Relaxed structures: Hg5ZnTe6

One point defect at a time was put into Hg5ZnTe6: Te vacancy (site 6 of 6); Hg vacancy (site 4 of 5); Hg vacancy (site 5 of 5). The perfect cell has 48 atoms. Its lattice was held, and the atoms relaxed.

Hg5ZnTe6 (P3m1), relaxed in r2SCAN:
{"group": "P3m1", "cell": {"a": 4.593, "c": 22.557}, "sites": [["Hg", "1a", 0, 0, 0.3259], ["Hg", "1a", 0, 0, 0.8362], ["Hg", "1b", "1/3", "2/3", 0.0059], ["Hg", "1b", "1/3", "2/3", 0.4962], ["Hg", "1c", "2/3", "1/3", 0.6662], ["Te", "1a", 0, 0, 0.2], ["Te", "1a", 0, 0, 0.7106], ["Te", "1b", "1/3", "2/3", 0.3707], ["Te", "1b", "1/3", "2/3", 0.8804], ["Te", "1c", "2/3", "1/3", 0.0498], ["Te", "1c", "2/3", "1/3", 0.5407], ["Zn", "1c", "2/3", "1/3", 0.1673]]}

Hg5ZnTe6 (P3m1), relaxed in PBEsol:
{"group": "P3m1", "cell": {"a": 4.553, "c": 22.321}, "sites": [["Hg", "1a", 0, 0, 0.326], ["Hg", "1a", 0, 0, 0.8363], ["Hg", "1b", "1/3", "2/3", 0.6663], ["Hg", "1c", "2/3", "1/3", 0.0059], ["Hg", "1c", "2/3", "1/3", 0.4963], ["Te", "1a", 0, 0, 0.1999], ["Te", "1a", 0, 0, 0.7105], ["Te", "1b", "1/3", "2/3", 0.0497], ["Te", "1b", "1/3", "2/3", 0.5406], ["Te", "1c", "2/3", "1/3", 0.3706], ["Te", "1c", "2/3", "1/3", 0.8803], ["Zn", "1b", "1/3", "2/3", 0.1676]]}

A neutral Te vacancy (site 6 of 6) in Hg5ZnTe6 (P3m1), 48-atom cell, relaxed in r2SCAN:
47
Lattice="9.186 0 0 -4.593 7.9553 0 0 0 22.5567" pbc="T T T"
Hg 0.437 7.675 0.077
Hg 4.16 7.675 0.077
Te 2.298 4.062 2.352
Te -2.295 3.974 2.67
Te 0.009 0.178 2.786
Te 4.588 0.178 2.786
Hg -2.295 6.626 3.499
Hg 2.298 6.585 3.572
Hg 0.175 3.01 3.76
Hg 4.421 3.01 3.76
Te -2.295 6.708 6.444
Te 2.298 6.632 6.46
Te 0.007 2.752 6.555
Te 4.59 2.752 6.555
Hg 6.891 1.326 7.381
Hg 2.298 1.367 7.494
Hg -0.041 5.436 7.558
Hg 4.637 5.436 7.558
Te 6.891 1.387 10.291
Te 2.298 1.367 10.353
Te -0.005 5.383 10.395
Te 4.601 5.383 10.395
Hg 2.298 4.018 11.313
Hg -0.025 0.1 11.377
Hg 4.621 0.1 11.377
Hg -2.295 4.01 11.36
Te 0 0.067 14.222
Te 4.597 0.067 14.222
Te -2.295 3.987 14.231
Te 2.298 4.029 14.192
Hg -2.295 6.654 15.147
Hg 2.298 6.676 15.203
Hg 0.033 2.716 15.267
Hg 4.563 2.716 15.267
Te -0.002 2.694 18.131
Te 4.598 2.694 18.131
Te -2.295 6.669 18.066
Te 2.298 6.658 18.059
Zn 2.298 1.365 18.512
Zn 6.891 1.265 18.893
Zn 0.01 5.426 18.938
Zn 4.587 5.426 18.938
Hg 2.298 1.016 21.39
Te 6.891 1.524 21.506
Te 0.242 5.152 21.528
Te 4.354 5.152 21.528
Hg -2.295 4.518 22.392

A neutral Te vacancy (site 6 of 6) in Hg5ZnTe6 (P3m1), 48-atom cell, relaxed in PBEsol:
47
Lattice="9.1056 0 0 -4.5528 7.8857 0 0 0 22.3211" pbc="T T T"
Hg 0.392 7.661 0.059
Hg 4.164 7.661 0.059
Te 2.278 4.105 2.29
Te -2.275 3.987 2.659
Te 0.009 0.186 2.769
Te 4.547 0.186 2.769
Hg 0.178 2.948 3.633
Hg 4.378 2.948 3.633
Hg -2.275 6.605 3.555
Hg 2.278 6.556 3.591
Te 0.015 2.739 6.435
Te 4.541 2.739 6.435
Te 2.278 6.635 6.422
Te -2.275 6.674 6.42
Hg 6.831 1.393 7.347
Hg 2.278 1.401 7.433
Hg -0.021 5.365 7.452
Hg 4.577 5.365 7.452
Te 6.831 1.39 10.198
Te 2.278 1.384 10.251
Te -0.004 5.335 10.272
Te 4.56 5.335 10.272
Hg -0.013 0.09 11.24
Hg 4.569 0.09 11.24
Hg 2.278 4.009 11.234
Hg -2.275 3.994 11.258
Te -0.005 0.066 14.061
Te 4.561 0.066 14.061
Te -2.275 3.947 14.091
Te 2.278 4.004 14.065
Hg -2.275 6.603 14.969
Hg 0.036 2.68 15.116
Hg 4.52 2.68 15.116
Hg 2.278 6.63 15.07
Te -2.275 6.58 17.852
Te 2.278 6.606 17.887
Te 0.003 2.667 17.953
Te 4.553 2.667 17.953
Zn 2.278 1.323 18.345
Zn 6.831 1.276 18.688
Zn 0.01 5.366 18.748
Zn 4.546 5.366 18.748
Hg 2.278 0.558 21.086
Te 6.831 1.541 21.292
Te 0.25 5.127 21.328
Te 4.306 5.127 21.328
Hg -2.275 4.424 22.172

A neutral Hg vacancy (site 4 of 5) in Hg5ZnTe6 (P3m1), 48-atom cell, relaxed in r2SCAN:
{"group": "P3m1", "cell": {"a": 9.186, "c": 22.557}, "sites": [["Hg", "1a", 0, 0, 0.9939], ["Hg", "1b", "1/3", "2/3", 0.3387], ["Hg", "1c", "2/3", "1/3", "1/6"], ["Hg", "1c", "2/3", "1/3", 0.6676], ["Hg", "3d", 0.0005, 0.5002, 0.9944], ["Hg", "3d", 0.1563, 0.3126, 0.6704], ["Hg", "3d", 0.1663, 0.3326, 0.167], ["Hg", "3d", 0.3362, 0.1681, 0.3425], ["Hg", "3d", 0.5107, 0.0213, 0.4983], ["Te", "1a", 0, 0, 0.12], ["Te", "1a", 0, 0, 0.614], ["Te", "1b", "1/3", "2/3", 0.4626], ["Te", "1b", "1/3", "2/3", 0.9488], ["Te", "1c", "2/3", "1/3", 0.2926], ["Te", "1c", "2/3", "1/3", 0.7967], ["Te", "3d", 0.0003, 0.5002, 0.1206], ["Te", "3d", 0.0042, 0.5021, 0.6269], ["Te", "3d", 0.1659, 0.3317, 0.2919], ["Te", "3d", 0.1662, 0.3324, 0.7974], ["Te", "3d", 0.3039, 0.1519, 0.4649], ["Te", "3d", 0.3337, 0.1668, 0.9496], ["Zn", "1b", "1/3", "2/3", 0.8298], ["Zn", "3d", 0.3348, 0.1674, 0.831]]}

A neutral Hg vacancy (site 4 of 5) in Hg5ZnTe6 (P3m1), 48-atom cell, relaxed in PBEsol:
{"group": "P3m1", "cell": {"a": 9.106, "c": 22.321}, "sites": [["Hg", "1a", 0, 0, 0.1681], ["Hg", "1a", 0, 0, 0.6685], ["Hg", "1b", "1/3", "2/3", 0.994], ["Hg", "1c", "2/3", "1/3", 0.3383], ["Hg", "3d", 0.0003, 0.5001, 0.1668], ["Hg", "3d", 0.0216, 0.5108, 0.6694], ["Hg", "3d", 0.1662, 0.3323, 0.3428], ["Hg", "3d", 0.3136, 0.1568, 0.4988], ["Hg", "3d", 0.3338, 0.1669, 0.9944], ["Te", "1a", 0, 0, 0.2942], ["Te", "1a", 0, 0, 0.7969], ["Te", "1b", "1/3", "2/3", 0.1203], ["Te", "1b", "1/3", "2/3", 0.6109], ["Te", "1c", "2/3", "1/3", 0.4629], ["Te", "1c", "2/3", "1/3", 0.9486], ["Te", "3d", 0.0013, 0.5007, 0.7966], ["Te", "3d", 0.0017, 0.5008, 0.2921], ["Te", "3d", 0.1666, 0.3331, 0.9496], ["Te", "3d", 0.1828, 0.3657, 0.4661], ["Te", "3d", 0.3329, 0.1664, 0.1208], ["Te", "3d", 0.3373, 0.1686, 0.627], ["Zn", "1c", "2/3", "1/3", 0.829], ["Zn", "3d", 0.1663, 0.3326, 0.8306]]}

A neutral Hg vacancy (site 5 of 5) in Hg5ZnTe6 (P3m1), 48-atom cell, spin-polarized, relaxed in r2SCAN:
{"group": "P3m1", "cell": {"a": 9.186, "c": 22.557}, "sites": [["Hg", "1a", 0, 0, 0.1642], ["Hg", "1b", "1/3", "2/3", 0.5091], ["Hg", "1b", "1/3", "2/3", 0.9909], ["Hg", "1c", "2/3", "1/3", 0.3366], ["Hg", "3d", 0.0005, 0.5003, 0.1644], ["Hg", "3d", 0.1664, 0.3328, 0.3371], ["Hg", "3d", 0.3327, 0.1663, 0.992], ["Hg", "3d", 0.3364, 0.1682, 0.5121], ["Hg", "3d", 0.5115, 0.023, 0.6671], ["Te", "1a", 0, 0, 0.2902], ["Te", "1a", 0, 0, 0.7915], ["Te", "1b", "1/3", "2/3", 0.1184], ["Te", "1b", "1/3", "2/3", 0.6328], ["Te", "1c", "2/3", "1/3", 0.4625], ["Te", "1c", "2/3", "1/3", 0.9486], ["Te", "3d", 0.0003, 0.5002, 0.2905], ["Te", "3d", 0.1661, 0.3321, 0.4619], ["Te", "3d", 0.1663, 0.3327, 0.9476], ["Te", "3d", 0.3024, 0.1512, 0.6345], ["Te", "3d", 0.3334, 0.1667, 0.119], ["Te", "3d", 0.5001, 0.0001, 0.797], ["Zn", "1c", "2/3", "1/3", 0.8288], ["Zn", "3d", 0.1617, 0.3233, 0.8276]]}

A neutral Hg vacancy (site 5 of 5) in Hg5ZnTe6 (P3m1), 48-atom cell, spin-polarized, relaxed in PBEsol (doubtful):
{"group": "P3m1", "cell": {"a": 9.106, "c": 22.321}, "sites": [["Hg", "1a", 0, 0, 0.1641], ["Hg", "1b", "1/3", "2/3", 0.5084], ["Hg", "1b", "1/3", "2/3", 0.9911], ["Hg", "1c", "2/3", "1/3", 0.3371], ["Hg", "3d", 0.0003, 0.5001, 0.1642], ["Hg", "3d", 0.1665, 0.333, 0.3366], ["Hg", "3d", 0.3324, 0.1662, 0.992], ["Hg", "3d", 0.3354, 0.1677, 0.5124], ["Hg", "3d", 0.5103, 0.0206, 0.6684], ["Te", "1a", 0, 0, 0.2903], ["Te", "1a", 0, 0, 0.7876], ["Te", "1b", "1/3", "2/3", 0.1183], ["Te", "1b", "1/3", "2/3", 0.6326], ["Te", "1c", "2/3", "1/3", 0.4633], ["Te", "1c", "2/3", "1/3", 0.9486], ["Te", "3d", 0.0003, 0.5001, 0.7974], ["Te", "3d", 0.1659, 0.3318, 0.4619], ["Te", "3d", 0.1664, 0.3327, 0.9473], ["Te", "3d", 0.3005, 0.1502, 0.6351], ["Te", "3d", 0.3333, 0.1666, 0.1189], ["Te", "3d", 0.5001, 0.0001, 0.2906], ["Zn", "1c", "2/3", "1/3", 0.8287], ["Zn", "3d", 0.1603, 0.3207, 0.8272]]}
